Relaxed structures: TaMo2ReS8

Hydrostatic pressure was applied to TaMo2ReS8. The atoms and the lattice relaxed at each pressure.

TaMo2ReS8 (P2/m), unstable to distortion according to a learned potential, relaxed in rev-vdW-DF2 (VASP):
{"group": "P2/m", "cell": {"a": 5.539, "b": 3.208, "c": 12.169, "beta": 98.58}, "sites": [["Mo", "1e", 0.5, 0.5, 0], ["Mo", "1f", 0, 0.5, 0.5], ["Re", "1g", 0.5, 0, 0.5], ["S", "2m", 0.1257, 0, 0.3693], ["S", "2m", 0.3811, 0, 0.1318], ["S", "2n", 0.1248, 0.5, 0.8666], ["S", "2n", 0.3791, 0.5, 0.6308], ["Ta", "1a", 0, 0, 0]]}

TaMo2ReS8 (P2/m), unstable to distortion according to a learned potential, relaxed in LDA (SIESTA):
{"group": "P2/m", "cell": {"a": 5.443, "b": 3.149, "c": 11.789, "beta": 98.75}, "sites": [["Mo", "1e", 0.5, 0.5, 0], ["Mo", "1f", 0, 0.5, 0.5], ["Re", "1g", 0.5, 0, 0.5], ["S", "2m", 0.1246, 0, 0.3648], ["S", "2m", 0.3821, 0, 0.1362], ["S", "2n", 0.1232, 0.5, 0.8625], ["S", "2n", 0.3808, 0.5, 0.6354], ["Ta", "1a", 0, 0, 0]]}

TaMo2ReS8 (P2/m), at 1.5 GPa, relaxed in r2SCAN+D3(BJ) (VASP):
{"group": "P2/m", "cell": {"a": 5.557, "b": 3.214, "c": 11.943, "beta": 98.74}, "sites": [["Mo", "1e", 0.5, 0.5, 0], ["Mo", "1f", 0, 0.5, 0.5], ["Re", "1g", 0.5, 0, 0.5], ["S", "2m", 0.1265, 0, 0.3697], ["S", "2m", 0.3806, 0, 0.1319], ["S", "2n", 0.1245, 0.5, 0.8667], ["S", "2n", 0.3788, 0.5, 0.6304], ["Ta", "1a", 0, 0, 0]]}

TaMo2ReS8 (P2/m), at 1.5 GPa, relaxed in rev-vdW-DF2 (VASP):
{"group": "P2/m", "cell": {"a": 5.5, "b": 3.185, "c": 11.991, "beta": 98.72}, "sites": [["Mo", "1e", 0.5, 0.5, 0], ["Mo", "1f", 0, 0.5, 0.5], ["Re", "1g", 0.5, 0, 0.5], ["S", "2m", 0.1245, 0, 0.3666], ["S", "2m", 0.3824, 0, 0.1345], ["S", "2n", 0.1238, 0.5, 0.864], ["S", "2n", 0.3803, 0.5, 0.6336], ["Ta", "1a", 0, 0, 0]]}

TaMo2ReS8 (P2/m), at 1.5 GPa, relaxed in LDA (SIESTA):
{"group": "P2/m", "cell": {"a": 5.413, "b": 3.131, "c": 11.667, "beta": 98.81}, "sites": [["Mo", "1e", 0.5, 0.5, 0], ["Mo", "1f", 0, 0.5, 0.5], ["Re", "1g", 0.5, 0, 0.5], ["S", "2m", 0.124, 0, 0.3629], ["S", "2m", 0.3828, 0, 0.1382], ["S", "2n", 0.1226, 0.5, 0.8606], ["S", "2n", 0.3814, 0.5, 0.6374], ["Ta", "1a", 0, 0, 0]]}

TaMo2ReS8 (P2/m), at 3 GPa, relaxed in r2SCAN+D3(BJ) (VASP):
{"group": "P2/m", "cell": {"a": 5.521, "b": 3.195, "c": 11.805, "beta": 98.8}, "sites": [["Mo", "1e", 0.5, 0.5, 0], ["Mo", "1f", 0, 0.5, 0.5], ["Re", "1g", 0.5, 0, 0.5], ["S", "2m", 0.1256, 0, 0.3675], ["S", "2m", 0.3814, 0, 0.134], ["S", "2n", 0.1239, 0.5, 0.8646], ["S", "2n", 0.3797, 0.5, 0.6326], ["Ta", "1a", 0, 0, 0]]}

TaMo2ReS8 (P2/m), at 3 GPa, relaxed in rev-vdW-DF2 (VASP):
{"group": "P2/m", "cell": {"a": 5.467, "b": 3.165, "c": 11.861, "beta": 98.76}, "sites": [["Mo", "1e", 0.5, 0.5, 0], ["Mo", "1f", 0, 0.5, 0.5], ["Re", "1g", 0.5, 0, 0.5], ["S", "2m", 0.1238, 0, 0.3645], ["S", "2m", 0.3831, 0, 0.1365], ["S", "2n", 0.1233, 0.5, 0.862], ["S", "2n", 0.3808, 0.5, 0.6357], ["Ta", "1a", 0, 0, 0]]}

TaMo2ReS8 (P2/m), at 3 GPa, relaxed in LDA (SIESTA):
{"group": "P2/m", "cell": {"a": 5.386, "b": 3.114, "c": 11.572, "beta": 98.86}, "sites": [["Mo", "1e", 0.5, 0.5, 0], ["Mo", "1f", 0, 0.5, 0.5], ["Re", "1g", 0.5, 0, 0.5], ["S", "2m", 0.1233, 0, 0.3613], ["S", "2m", 0.3834, 0, 0.1397], ["S", "2n", 0.1222, 0.5, 0.859], ["S", "2n", 0.3819, 0.5, 0.639], ["Ta", "1a", 0, 0, 0]]}

TaMo2ReS8 (P2/m), at 4.5 GPa, relaxed in r2SCAN+D3(BJ) (VASP):
{"group": "P2/m", "cell": {"a": 5.489, "b": 3.178, "c": 11.697, "beta": 98.83}, "sites": [["Mo", "1e", 0.5, 0.5, 0], ["Mo", "1f", 0, 0.5, 0.5], ["Re", "1g", 0.5, 0, 0.5], ["S", "2m", 0.1248, 0, 0.3657], ["S", "2m", 0.3822, 0, 0.1357], ["S", "2n", 0.1233, 0.5, 0.8629], ["S", "2n", 0.3804, 0.5, 0.6344], ["Ta", "1a", 0, 0, 0]]}

TaMo2ReS8 (P2/m), at 4.5 GPa, relaxed in rev-vdW-DF2 (VASP):
{"group": "P2/m", "cell": {"a": 5.439, "b": 3.147, "c": 11.758, "beta": 98.81}, "sites": [["Mo", "1e", 0.5, 0.5, 0], ["Mo", "1f", 0, 0.5, 0.5], ["Re", "1g", 0.5, 0, 0.5], ["S", "2m", 0.1232, 0, 0.3629], ["S", "2m", 0.3837, 0, 0.1382], ["S", "2n", 0.1228, 0.5, 0.8603], ["S", "2n", 0.3813, 0.5, 0.6374], ["Ta", "1a", 0, 0, 0]]}

TaMo2ReS8 (P2/m), at 4.5 GPa, relaxed in LDA (SIESTA):
{"group": "P2/m", "cell": {"a": 5.361, "b": 3.099, "c": 11.495, "beta": 98.89}, "sites": [["Mo", "1e", 0.5, 0.5, 0], ["Mo", "1f", 0, 0.5, 0.5], ["Re", "1g", 0.5, 0, 0.5], ["S", "2m", 0.1228, 0, 0.36], ["S", "2m", 0.3839, 0, 0.1411], ["S", "2n", 0.1218, 0.5, 0.8577], ["S", "2n", 0.3823, 0.5, 0.6404], ["Ta", "1a", 0, 0, 0]]}
